Tetragonal Mo3Co4Ni5 from first principles

Mo3Co4Ni5 was built from Fe3Co4Ni5 (P4/mmm; itself made from Ni3Fe by substitution) by replacing Fe by Mo.

We optimised the atoms and lattice with plane-wave PBEsol in GPAW, keeping the symmetry. For comparison we relaxed it with the machine-learned potential MACE-MPA-0.

Computing times, on virtual CPUs of a shared Intel Xeon server
Method | k-points | One run
PBEsol (GPAW) | 9×9×3 | 3.3 min on 8 CPUs
LAK (VASP) | 9×9×3 | not given
MACE-MPA-0 | n/a | under 1 s on 1 CPU
One run is the wall time to compute the 12-atom cell from scratch, at fixed geometry with those k-points, plus any analysis of its bands, orbitals and charges, which differs between methods.

The properties listed below are for a state with no moment on Co or Ni. The density of states is a broadened average over interpolated bands, and can be 20% or more from the value at the Fermi level itself.

data_Mo3Co4Ni5
_symmetry_space_group_name_H-M 'P4/mmm'
_symmetry_Int_Tables_number 123
_cell_length_a 3.551
_cell_length_b 3.551
_cell_length_c 10.833
_cell_angle_alpha 90
_cell_angle_beta 90
_cell_angle_gamma 90
loop_
_atom_site_label
_atom_site_fract_x
_atom_site_fract_y
_atom_site_fract_z
Mo1 0 0 0.1603
Mo2 0 0 0.5
Co1 0 0.5 0
Co2 0.5 0.5 0.1649
Ni1 0 0.5 0.3336
Ni2 0.5 0.5 0.5

Formation energy (eV/atom): PBEsol gives 0.003, MACE-MPA-0 gives 0.026
Volume per atom (Å³): PBEsol gives 11.38, MACE-MPA-0 gives 11.76
Bulk modulus (GPa): MACE-MPA-0 gives 203
Density of states within 0.4 eV of E_F (states/eV per atom): PBEsol gives 1.30

It has no band gap in PBEsol, and the states at the Fermi level are mainly Mo d, Ni d and Co d. The force field EAM has no result, as it relaxes the crystal to another structure.

At 0 K, MACE-MPA-0 finds no imaginary vibration in a supercell of 48 atoms.